Cu2CaGeTe4 (Ama2)

This crystal was modelled from Cu2ZnGeTe4 (I-42m) by replacing Zn by Ca, then rearranging the Cu and Ge atoms into a pattern of space group Ama2.

We optimised the atoms and lattice with plane-wave PBEsol in VASP, keeping the symmetry.

Computing times, on virtual CPUs of a shared Intel Xeon server
Method | k-points | One run
PBEsol (VASP) | 5×5×4 | not given
r2SCAN (GPAW) | 5×5×4 | 27 min on 8 CPUs
HSE06 (VASP) | 3×3×2 | not given
One run is the wall time to compute the 16-atom cell from scratch, at fixed geometry with those k-points, plus any analysis of its bands, orbitals and charges, which differs between methods.

An atom moved by 1.1 Å as the cell relaxed, so its bonds may not be those that it was built with. The cell's proportions changed by 31% as it relaxed. The density of states is a broadened average over interpolated bands, and can be 20% or more from the value at the Fermi level itself. In PBEsol another ordering, of space group Fmm2, lies 41 meV/atom lower.

Property | PBEsol
Formation energy (eV/atom) | −0.300
Volume per atom (Å³) | 26.44
Density of states within 0.4 eV of E_F (states/eV per atom) | 0.50

It has no band gap in PBEsol, and the states at the Fermi level are mainly Te p and Cu d. The machine-learned potential MACE-MPA-0 has no result, as it relaxes the crystal to another structure.

{"space_group": "Ama2 (No. 40)", "abc_angstrom": [10.435, 8.237, 9.842], "angles": [90, 90, 90], "sites": [["Cu", "4a", 0, 0, 0.0112], ["Ge", "4a", 0, 0, 0.4518], ["Ca", "4b", 0.25, 0.1435, 0.6818], ["Cu", "4b", 0.25, 0.2699, 0.2548], ["Te", "4b", 0.25, 0.4568, 0.4578], ["Te", "4b", 0.75, 0.0101, 0.3633], ["Te", "8c", 0.032, 0.267, 0.1397]]}